Relaxed structures: SrZnF5

In SrZnF5, every Sr atom was replaced by Ca or Ba. Each began in the structure of SrZnF5, and the atoms and the lattice relaxed within its symmetry.

SrZnF5 (C2/c), relaxed in HSE06:
{"group": "C2/c", "cell": {"a": 9.356, "b": 6.651, "c": 8.021, "beta": 115.34}, "sites": [["F", "4e", 0, 0.068, 0.25], ["F", "8f", 0.0078, 0.2944, 0.9739], ["F", "8f", 0.2161, 0.0138, 0.6093], ["Sr", "4e", 0, 0.4518, 0.25], ["Zn", "4a", 0, 0, 0]]}

BaZnF5 (C2/c), relaxed in r2SCAN:
{"group": "C2/c", "cell": {"a": 9.645, "b": 6.864, "c": 8.274, "beta": 115.24}, "sites": [["Ba", "4e", 0, 0.4504, 0.25], ["F", "4e", 0, 0.0577, 0.25], ["F", "8f", 0.016, 0.2778, 0.9766], ["F", "8f", 0.2097, 0.0234, 0.6059], ["Zn", "4a", 0, 0, 0]]}

BaZnF5 (C2/c), relaxed in HSE06:
{"group": "C2/c", "cell": {"a": 9.68, "b": 6.891, "c": 8.336, "beta": 115.33}, "sites": [["Ba", "4e", 0, 0.4522, 0.25], ["F", "4e", 0, 0.0602, 0.25], ["F", "8f", 0.0162, 0.2803, 0.9782], ["F", "8f", 0.2092, 0.024, 0.6058], ["Zn", "4a", 0, 0, 0]]}

CaZnF5 (C2/c), held on the lattice of SrZnF5, relaxed in PBEsol:
{"group": "C2/c", "cell": {"a": 9.288, "b": 6.557, "c": 8.013, "beta": 115.45}, "sites": [["Ca", "4e", 0, 0.4514, 0.25], ["F", "4e", 0, 0.084, 0.25], ["F", "8f", 0.0038, 0.3042, 0.9742], ["F", "8f", 0.2234, 0.0109, 0.6121], ["Zn", "4a", 0, 0, 0]]}

CaZnF5 (C2/c), held on the lattice of SrZnF5, relaxed in r2SCAN:
{"group": "C2/c", "cell": {"a": 9.313, "b": 6.578, "c": 7.999, "beta": 115.36}, "sites": [["Ca", "4e", 0, 0.452, 0.25], ["F", "4e", 0, 0.0817, 0.25], ["F", "8f", 0.0044, 0.3024, 0.9735], ["F", "8f", 0.2215, 0.0116, 0.6114], ["Zn", "4a", 0, 0, 0]]}

CaZnF5 (C2/c), held on the lattice of SrZnF5, relaxed in HSE06:
{"group": "C2/c", "cell": {"a": 9.356, "b": 6.654, "c": 8.016, "beta": 115.3}, "sites": [["Ca", "4e", 0, 0.4526, 0.25], ["F", "4e", 0, 0.0867, 0.25], ["F", "8f", 0.0045, 0.3036, 0.9713], ["F", "8f", 0.2191, 0.0118, 0.6106], ["Zn", "4a", 0, 0, 0]]}
